Relaxed structures: Mg2RuCoSb2

In Mg2RuCoSb2, one Co atom in 4 was replaced by Al, Fe or Cu. All runs used one cell of 24 atoms, in which the atoms and the lattice relaxed.

Mg2RuCoSb2 (C2/c), spin-polarized, relaxed in r2SCAN:
{"group": "C2/c", "cell": {"a": 8.556, "b": 12.374, "c": 5.997, "beta": 134.49}, "sites": [["Co", "4e", 0, 0.2499, 0.25], ["Mg", "8f", 0.25, 0.3899, 0.2492], ["Ru", "4e", 0, 0.25, 0.75], ["Sb", "8f", 0.2499, 0.3737, 0.7394]]}

Al substituting for Co in Mg2RuCoSb2 (C2/c), 1 in 4, spin-polarized, relaxed in PBEsol:
24
Lattice="2.9405 6.2842 3.0534 2.9405 -6.2842 3.0534 5.8926 0 -6.1179" pbc="T T T"
Co 5.878 0.006 -4.556
Mg 7.385 -1.695 -2.983
Sb 4.439 -1.506 -3.024
Sb 7.327 1.474 -3.003
Mg 7.313 4.387 -2.951
Sb 7.389 -4.574 -2.908
Ru 2.669 -0.002 -1.541
Co 5.888 -0.02 -1.534
Ru 9.107 -0.002 -1.527
Mg 4.391 -1.695 -0.085
Sb 4.449 1.474 -0.064
Mg 7.379 1.761 -0.084
Mg 4.464 4.387 -0.116
Sb 7.337 -1.506 -0.043
Mg 7.338 -4.523 0.07
Sb 1.422 -1.669 0.153
Ru 2.942 -0.022 1.525
Co 5.898 0.006 1.488
Ru 8.829 0.035 1.52
Sb 4.462 -1.669 2.898
Sb 7.328 1.711 2.895
Mg 4.377 1.82 2.929
Mg 4.447 -4.464 3.175
Al 5.882 0.004 4.579

Fe substituting for Co in Mg2RuCoSb2 (C2/c), 1 in 4, spin-polarized, relaxed in r2SCAN:
24
Lattice="2.9946 6.2653 3.0414 2.9946 -6.2653 3.0414 5.9976 0 -6.0911" pbc="T T T"
Co 5.986 0.001 -4.639
Sb 7.521 -4.613 -2.989
Mg 7.497 -1.703 -3.016
Sb 4.541 -1.512 -3.037
Sb 7.44 1.495 -3.027
Mg 7.449 4.421 -3.004
Ru 2.851 -0.001 -1.533
Co 5.994 -0.01 -1.526
Ru 9.138 -0.001 -1.519
Mg 7.487 -4.521 0.027
Mg 4.491 -1.703 -0.036
Sb 7.448 -1.512 -0.015
Sb 4.549 1.495 -0.025
Mg 7.497 1.744 -0.037
Mg 4.54 4.421 -0.048
Ru 2.996 -0.022 1.52
Ru 8.989 0.027 1.516
Co 6.003 0.001 1.588
Sb 4.535 -1.626 2.99
Sb 7.462 1.652 2.979
Mg 4.458 1.793 2.997
Mg 4.528 -4.473 3.083
Sb 4.451 4.639 3.091
Fe 5.99 0.007 4.561

Fe substituting for Co in Mg2RuCoSb2 (C2/c), 1 in 4, spin-polarized, relaxed in PBEsol:
24
Lattice="2.9733 6.183 3.0248 2.9733 -6.183 3.0248 5.9458 0 -6.0489" pbc="T T T"
Co 5.945 0 -4.523
Sb 7.505 -4.656 -3.023
Mg 7.449 -1.748 -3.026
Sb 4.527 -1.528 -3.02
Sb 7.362 1.523 -3.017
Mg 7.414 4.422 -3.012
Ru 2.971 -0.001 -1.514
Co 5.946 -0.005 -1.512
Ru 8.921 -0.001 -1.51
Mg 7.417 -4.436 -0.001
Mg 4.443 -1.748 0.002
Sb 7.365 -1.528 -0.004
Sb 4.53 1.523 -0.007
Mg 7.448 1.747 0.002
Mg 4.478 4.422 -0.012
Ru 2.973 0.008 1.513
Co 5.948 0 1.499
Ru 8.919 -0.007 1.513
Mg 4.481 -4.421 3.038
Sb 4.535 -1.522 3.026
Sb 7.36 1.527 3.024
Mg 4.439 1.762 3.012
Sb 4.385 4.661 3.024
Fe 5.946 0.006 4.537

Cu substituting for Co in Mg2RuCoSb2 (C2/c), 1 in 4, spin-polarized, relaxed in r2SCAN:
24
Lattice="3.0128 6.2271 3.0493 3.0128 -6.2271 3.0493 6.0331 0 -6.1059" pbc="T T T"
Co 6.025 0 -4.631
Sb 7.553 -4.61 -3.001
Mg 7.533 -1.704 -3.032
Sb 4.57 -1.52 -3.05
Sb 7.488 1.511 -3.047
Mg 7.518 4.439 -3.031
Ru 2.947 0.001 -1.534
Co 6.03 -0.002 -1.529
Ru 9.114 0.001 -1.525
Mg 7.54 -4.491 0.021
Mg 4.528 -1.704 -0.027
Sb 7.491 -1.52 -0.009
Sb 4.573 1.511 -0.011
Mg 7.534 1.736 -0.031
Mg 4.543 4.439 -0.027
Ru 3.014 -0.013 1.524
Ru 9.043 0.013 1.52
Co 6.035 0 1.572
Sb 4.543 -1.604 3.002
Sb 7.52 1.617 2.992
Mg 4.505 1.751 3.023
Mg 4.535 -4.476 3.073
Sb 4.497 4.623 3.095
Cu 6.026 0.003 4.573

Cu substituting for Co in Mg2RuCoSb2 (C2/c), 1 in 4, spin-polarized, relaxed in PBEsol:
24
Lattice="2.9599 6.2037 3.0395 2.9599 -6.2037 3.0395 5.9261 0 -6.0851" pbc="T T T"
Co 5.921 0.001 -4.483
Sb 7.454 -4.634 -2.976
Mg 7.424 -1.743 -3.021
Sb 4.495 -1.537 -3.023
Sb 7.354 1.531 -3.026
Mg 7.397 4.431 -3.022
Ru 2.915 -0.002 -1.524
Co 5.924 -0.003 -1.524
Ru 8.933 -0.002 -1.523
Mg 7.384 -4.454 0.024
Mg 4.423 -1.743 -0.027
Sb 7.353 -1.537 -0.024
Sb 4.494 1.531 -0.022
Mg 7.423 1.75 -0.032
Mg 4.451 4.431 -0.025
Sb 1.427 -1.562 0.065
Co 5.927 0.001 1.436
Ru 2.961 0.007 1.519
Ru 8.884 -0.01 1.516
Sb 4.494 -1.562 2.973
Sb 7.354 1.57 2.968
Mg 4.432 1.763 3.015
Mg 4.449 -4.441 3.063
Cu 5.921 0.009 4.558
